Computed properties of Ru5NiPt2 (C2/m)

Ru5NiPt2 was modelled from Fe5Pt3 (C2/m) by replacing Fe by Ru, then replacing 33.3% of the Pt by Ni in an ordered pattern.

r2SCAN: meta-GGA DFT (VASP), gave the structure
MACE-MPA-0: machine-learned potential, relaxed for itself

Computing times, on virtual CPUs of a shared Intel Xeon server
Method | k-points | One run
r2SCAN (VASP) | 8×8×9 | not given
r2SCAN (GPAW) | 8×8×9 | 11 min on 8 CPUs
MACE-MPA-0 | n/a | under 1 s on 1 CPU
One run is the wall time to compute the 8-atom cell from scratch, at fixed geometry with those k-points, plus any analysis of its bands, orbitals and charges, which differs between methods.

The properties listed below are for a state with no moment on Ni. The density of states is a broadened average over interpolated bands, and can be 20% or more from the value at the Fermi level itself.

The crystal is monoclinic (C2/m). Its primitive cell in POSCAR format:
Ru5NiPt2
1.0
4.6681 -2.6686 -0.0807
4.6681 2.6686 -0.0807
-1.5515 0 4.4169
Ru Ni Pt
5 1 2
Direct
0 0 0
0 0.5 0
0.5 0 0
0.7489 0.2511 0.5
0.2511 0.7489 0.5
0.5 0.5 0
0.2499 0.2499 0.4983
0.7501 0.7501 0.5017

Method | Formation energy (eV/atom) | Volume per atom (Å³) | Bulk modulus (GPa) | Density of states within 0.4 eV of E_F (states/eV per atom)
r2SCAN | 0.116 | 13.67 | n/a | 1.18
MACE-MPA-0 | 0.107 | 14.00 | 303 | n/a

It has no band gap in r2SCAN, and the states at the Fermi level are mainly Ru d.

At 0 K, MACE-MPA-0 finds no imaginary vibration in a supercell of 64 atoms. In r2SCAN it is unstable against its elements.